Relaxed structures: Fe6Co

Films of Fe6Co with (0001) faces were cut to different thicknesses. Each has the bulk's composition, and bare surfaces. Indices refer to the conventional cell of the ordered crystal (R-3m). On the cubic axes of the simpler crystal in which Fe and Co aren't told apart, (0001) is of the type {111}. The in-plane lattice was held at the bulk's, and all atoms relaxed.

The (0001) surface of Fe6Co (R-3m), 5.7 Å film, spin-polarized, relaxed in PBEsol:
7
Lattice="3.9562 0 0 -1.9781 3.4262 0 0 0 17.8376" pbc="T T F"
Fe 1.978 1.142 6.597
Fe 0 2.284 7.37
Fe 0 0 8.045
Co 1.978 1.142 8.919
Fe 0 2.284 9.792
Fe 0 0 10.468
Fe 1.978 1.142 11.241

The (0001) surface of Fe6Co (R-3m), 11.3 Å film, spin-polarized, relaxed in PBEsol:
14
Lattice="3.9562 0 0 -1.9781 3.4262 0 0 0 23.4957" pbc="T T F"
Fe 1.978 1.142 6.622
Fe 0 2.284 7.366
Fe 0 0 8.015
Co 1.978 1.142 8.935
Fe 0 2.284 9.721
Fe 0 0 10.542
Fe 1.978 1.142 11.333
Fe 0 2.284 12.163
Fe 0 0 12.953
Fe 1.978 1.142 13.775
Co 0 2.284 14.561
Fe 0 0 15.481
Fe 1.978 1.142 16.13
Fe 0 2.284 16.874

The (0001) surface of Fe6Co (R-3m), 17.0 Å film, spin-polarized, relaxed in PBEsol:
21
Lattice="3.9562 0 0 -1.9781 3.4262 0 0 0 29.1539" pbc="T T F"
Fe 1.978 1.142 6.633
Fe 0 2.284 7.368
Fe 0 0 8.016
Co 1.978 1.142 8.938
Fe 0 2.284 9.723
Fe 0 0 10.543
Fe 1.978 1.142 11.345
Fe 0 2.284 12.165
Fe 0 0 12.954
Fe 1.978 1.142 13.77
Co 0 2.284 14.577
Fe 0 0 15.383
Fe 1.978 1.142 16.199
Fe 0 2.284 16.989
Fe 0 0 17.809
Fe 1.978 1.142 18.611
Fe 0 2.284 19.43
Co 0 0 20.216
Fe 1.978 1.142 21.138
Fe 0 2.284 21.786
Fe 0 0 22.52
